Relaxed structures: Ga4Se3Te3

Films of Ga4Se3Te3 with (010) faces were cut to different thicknesses. Each has the bulk's composition, and bare surfaces. Indices refer to the conventional cell of the ordered crystal (Cm). The in-plane lattice was held at the bulk's, and all atoms relaxed.

Ga4Se3Te3 (Cm), relaxed in HSE06:
{"group": "Cm", "cell": {"a": 13.354, "b": 4.085, "c": 11.863, "beta": 115.16}, "sites": [["Ga", "2a", 0.1551, 0, 0.5732], ["Ga", "2a", 0.1608, 0, 0.0673], ["Ga", "2a", 0.343, 0.5, 0.9212], ["Ga", "2a", 0.3452, 0.5, 0.4129], ["Se", "2a", 0.0046, 0, 0.3755], ["Se", "2a", 0.3343, 0, 0.0418], ["Se", "2a", 0.4991, 0.5, 0.8776], ["Te", "2a", 0.1547, 0.5, 0.7167], ["Te", "2a", 0.1579, 0.5, 0.208], ["Te", "2a", 0.3453, 0, 0.5558]]}

The (010) surface of Ga4Se3Te3 (Cm), 4.0 Å film, relaxed in HSE06:
20
Lattice="11.8728 0.0122 0 -5.702 12.0784 0 0 0 15.0232" pbc="T T F"
Se 4.246 5.957 5.68
Te 4.819 1.772 5.946
Te 3.578 10.102 6.094
Te -0.902 9.988 6.43
Ga 6.031 10.403 6.928
Ga 4.042 4.004 7.014
Ga 3.336 7.632 6.978
Se 1.31 0.126 7.069
Se 7.017 8.281 7.235
Ga -2.504 8.231 7.337
Ga 0.347 2.192 7.686
Se 9.868 2.242 7.788
Ga 6.187 1.593 8.045
Se -1.541 6.165 7.954
Ga 1.191 10.043 8.009
Ga 8.882 4.364 8.095
Te 1.949 3.949 8.593
Te 6.429 4.063 8.929
Te 1.968 7.811 9.077
Se 1.395 11.996 9.343

The (010) surface of Ga4Se3Te3 (Cm), 4.0 Å film, relaxed in PBEsol:
20
Lattice="11.5225 -0.0007 0 -5.5466 11.943 0 0 0 15.0232" pbc="T T F"
Se 4.129 5.874 5.598
Te 4.577 1.669 6.036
Te 3.394 10.025 6.09
Te -0.893 9.945 6.411
Ga 3.202 7.522 6.909
Ga 3.989 3.992 7.05
Ga 5.856 10.283 6.956
Se 1.38 0.117 7.07
Se 6.761 8.122 7.208
Ga -2.409 8.133 7.335
Ga 0.365 2.162 7.689
Se 9.534 2.151 7.815
Se -1.393 6.089 7.954
Ga 1.216 9.964 7.973
Ga 5.976 1.55 8.114
Ga 8.629 4.312 8.067
Te 1.88 3.974 8.613
Te 6.167 4.053 8.934
Te 1.804 7.64 8.987
Se 1.356 11.846 9.425

The (010) surface of Ga4Se3Te3 (Cm), 4.0 Å film, relaxed in r2SCAN:
20
Lattice="11.7955 -0.0014 0 -5.6787 12.0825 0 0 0 15.0232" pbc="T T F"
Se 4.2 5.963 5.68
Te 4.797 1.784 5.926
Te 3.527 10.103 6.092
Te -0.918 9.99 6.447
Ga 4.045 4.014 7.029
Ga 3.3 7.628 6.987
Ga 5.977 10.381 6.958
Se 1.311 0.105 7.1
Se 6.95 8.258 7.276
Ga -2.496 8.221 7.355
Ga 0.344 2.18 7.668
Se 9.789 2.216 7.747
Se -1.529 6.147 7.923
Ga 6.14 1.587 8.037
Ga 1.206 10.055 7.994
Ga 8.816 4.339 8.065
Te 1.921 3.949 8.576
Te 6.367 4.062 8.932
Te 1.957 7.825 9.097
Se 1.361 12.004 9.343

The (010) surface of Ga4Se3Te3 (Cm), 6.1 Å film, relaxed in HSE06:
30
Lattice="11.8728 0.0122 0 -5.702 12.0784 0 0 0 17.0465" pbc="T T F"
Se 3.753 6.006 5.38
Se -1.998 6.033 5.575
Te 4.694 2.125 6.204
Te 5.001 9.819 6.189
Te -1.098 9.947 6.215
Se 10.591 2.261 6.405
Ga 3.273 4.134 6.699
Ga 3.446 7.907 6.697
Ga 9.304 4.142 6.797
Ga -2.51 7.955 6.808
Se 1.281 0.043 8.523
Ga -0.25 1.837 8.523
Ga 5.819 1.814 8.523
Te 1.416 4.183 8.523
Te 7.362 4.208 8.523
Te 1.596 7.941 8.523
Se 7.694 7.995 8.523
Ga 0.028 10.333 8.523
Ga 5.997 10.279 8.523
Se 1.613 12.074 8.523
Ga 9.304 4.142 10.249
Ga -2.51 7.955 10.238
Ga 3.273 4.134 10.347
Ga 3.446 7.907 10.349
Se 10.591 2.261 10.641
Te 4.694 2.125 10.843
Te -1.098 9.947 10.832
Te 5.001 9.819 10.857
Se -1.998 6.033 11.471
Se 3.753 6.006 11.666

The (010) surface of Ga4Se3Te3 (Cm), 6.1 Å film, relaxed in PBEsol:
30
Lattice="11.5225 -0.0007 0 -5.5466 11.943 0 0 0 17.0465" pbc="T T F"
Se 3.872 5.923 5.586
Se -1.734 5.97 5.782
Te 4.469 1.969 6.235
Te 4.746 9.835 6.226
Te -1.182 9.964 6.246
Se 10.204 2.11 6.425
Ga 3.167 4.04 6.767
Ga 3.31 7.851 6.767
Ga 9.033 4.049 6.865
Ga -2.465 7.905 6.866
Se 1.381 0.033 8.523
Ga -0.207 1.772 8.523
Ga 5.683 1.771 8.523
Te 1.245 4.162 8.523
Te 7.031 4.19 8.523
Te 1.38 7.805 8.523
Se 7.308 7.864 8.523
Ga 5.893 10.129 8.523
Ga 0.05 10.238 8.523
Se 1.675 11.935 8.523
Ga 9.033 4.049 10.181
Ga -2.465 7.905 10.18
Ga 3.167 4.04 10.28
Ga 3.31 7.851 10.279
Se 10.204 2.11 10.622
Te 4.469 1.969 10.812
Te 4.746 9.835 10.821
Te -1.182 9.964 10.8
Se -1.734 5.97 11.265
Se 3.872 5.923 11.46

The (010) surface of Ga4Se3Te3 (Cm), 6.1 Å film, relaxed in r2SCAN:
30
Lattice="11.7955 -0.0014 0 -5.6787 12.0825 0 0 0 17.0465" pbc="T T F"
Se 3.893 6.002 5.537
Se -1.866 6.026 5.727
Te 4.599 2.066 6.217
Te 4.904 9.889 6.206
Te -1.166 9.988 6.228
Se 10.471 2.194 6.423
Ga 3.252 4.111 6.743
Ga 3.42 7.937 6.744
Ga 9.239 4.098 6.84
Ga -2.52 7.97 6.845
Se 1.315 0.048 8.523
Ga -0.234 1.822 8.523
Ga 5.774 1.796 8.523
Te 1.351 4.184 8.523
Te 7.257 4.195 8.523
Te 1.519 7.941 8.523
Se 7.562 7.992 8.523
Ga 0.016 10.336 8.523
Ga 5.986 10.271 8.523
Se 1.601 12.072 8.523
Ga 9.239 4.098 10.206
Ga -2.52 7.97 10.202
Ga 3.252 4.111 10.304
Ga 3.42 7.937 10.303
Se 10.471 2.194 10.624
Te 4.599 2.066 10.829
Te 4.904 9.889 10.84
Te -1.166 9.988 10.819
Se -1.866 6.026 11.32
Se 3.893 6.002 11.509

The (010) surface of Ga4Se3Te3 (Cm), 8.1 Å film, relaxed in HSE06:
40
Lattice="11.8728 0.0122 0 -5.702 12.0784 0 0 0 19.0697" pbc="T T F"
Se 4.108 6 5.758
Se -1.851 6.037 5.904
Te 4.878 9.943 6.117
Te 4.604 2.024 6.164
Te -1.329 10.028 6.218
Se 10.481 2.152 6.447
Ga 3.348 4.099 6.871
Ga 3.5 7.955 6.872
Ga 9.363 4.112 7.018
Ga -2.552 7.962 7.026
Ga 5.976 1.865 8.342
Ga 6.178 10.196 8.323
Ga 0.154 10.254 8.323
Ga -0.055 1.886 8.394
Se 1.672 12.05 8.522
Se 1.387 0.019 8.569
Te 1.391 4.168 8.574
Te 7.351 4.171 8.641
Te 1.517 7.938 8.553
Se 7.524 8.053 8.623
Se 10.375 2.014 10.447
Te 4.5 10.211 10.429
Te 4.368 1.899 10.516
Se 4.523 6.011 10.547
Se -1.464 6.059 10.501
Te -1.46 10.207 10.496
Ga 3.005 4.215 10.747
Ga 9.029 4.156 10.746
Ga -2.906 7.925 10.676
Ga 3.125 7.904 10.727
Ga 0.299 1.923 12.044
Ga 6.512 10.151 12.051
Ga 6.351 1.915 12.198
Ga 0.497 10.138 12.199
Se 7.63 8.191 12.622
Te 1.522 3.989 12.852
Te 1.753 8.063 12.906
Te 7.729 3.904 12.953
Se -4.702 12.077 13.166
Se 1.257 12.039 13.312

The (010) surface of Ga4Se3Te3 (Cm), 8.1 Å film, relaxed in PBEsol:
40
Lattice="11.5225 -0.0007 0 -5.5466 11.943 0 0 0 19.0697" pbc="T T F"
Se 4.16 5.923 5.907
Se -1.653 5.965 6.007
Te 4.429 1.914 6.185
Te 4.679 9.906 6.154
Te -1.397 10.015 6.289
Se 10.087 2.011 6.477
Ga 3.253 4.025 6.907
Ga 3.397 7.87 6.933
Ga 9.093 4.032 7.053
Ga -2.473 7.867 7.08
Ga 6.006 10.073 8.35
Ga -0.059 1.838 8.406
Ga 5.803 1.841 8.366
Ga 0.138 10.161 8.361
Se 1.696 11.922 8.54
Se 1.448 0.023 8.556
Te 1.263 4.173 8.558
Te 7.064 4.192 8.646
Te 1.376 7.795 8.564
Se 7.212 7.874 8.633
Se 9.986 1.903 10.437
Te 4.291 10.163 10.424
Te 4.149 1.824 10.506
Se -1.325 5.994 10.513
Se 4.469 5.951 10.529
Te -1.51 10.145 10.512
Ga 8.779 4.101 10.72
Ga 2.911 4.19 10.709
Ga -2.833 7.809 10.664
Ga 3.029 7.813 10.704
Ga 0.3 1.896 11.99
Ga 6.319 10.004 12.017
Ga 6.171 1.899 12.136
Ga 0.479 9.997 12.163
Se 7.314 7.982 12.593
Te 1.376 4.044 12.781
Te 7.452 3.934 12.916
Te 1.655 7.886 12.885
Se -4.426 11.937 13.063
Se 1.386 11.894 13.163

The (010) surface of Ga4Se3Te3 (Cm), 8.1 Å film, relaxed in r2SCAN:
40
Lattice="11.7955 -0.0014 0 -5.6787 12.0825 0 0 0 19.0697" pbc="T T F"
Se 4.166 5.996 5.853
Se -1.793 6.032 5.966
Te 4.823 9.961 6.122
Te 4.552 2.004 6.17
Te -1.358 10.036 6.226
Se 10.38 2.115 6.459
Ga 3.332 4.09 6.892
Ga 3.481 7.96 6.894
Ga 9.298 4.087 7.032
Ga -2.548 7.959 7.042
Ga 5.928 1.856 8.35
Ga 6.129 10.191 8.328
Ga 0.136 10.26 8.326
Ga -0.064 1.876 8.397
Se 1.394 0.024 8.542
Te 1.475 7.931 8.544
Se 1.657 12.054 8.5
Te 1.356 4.173 8.568
Te 7.279 4.175 8.64
Se 7.441 8.03 8.623
Se 10.281 1.988 10.446
Te 4.439 10.216 10.429
Te 4.314 1.889 10.525
Se -1.445 6.065 10.528
Te -1.483 10.214 10.502
Se 4.496 6.012 10.57
Ga 2.976 4.219 10.743
Ga 8.968 4.15 10.742
Ga -2.903 7.918 10.673
Ga 3.088 7.897 10.72
Ga 0.292 1.917 12.028
Ga 6.458 10.128 12.037
Ga 6.321 1.919 12.176
Ga 0.493 10.131 12.177
Se 7.541 8.156 12.61
Te 1.481 3.995 12.843
Te 7.663 3.92 12.948
Te 1.713 8.046 12.899
Se -4.632 12.074 13.104
Se 1.327 12.038 13.217
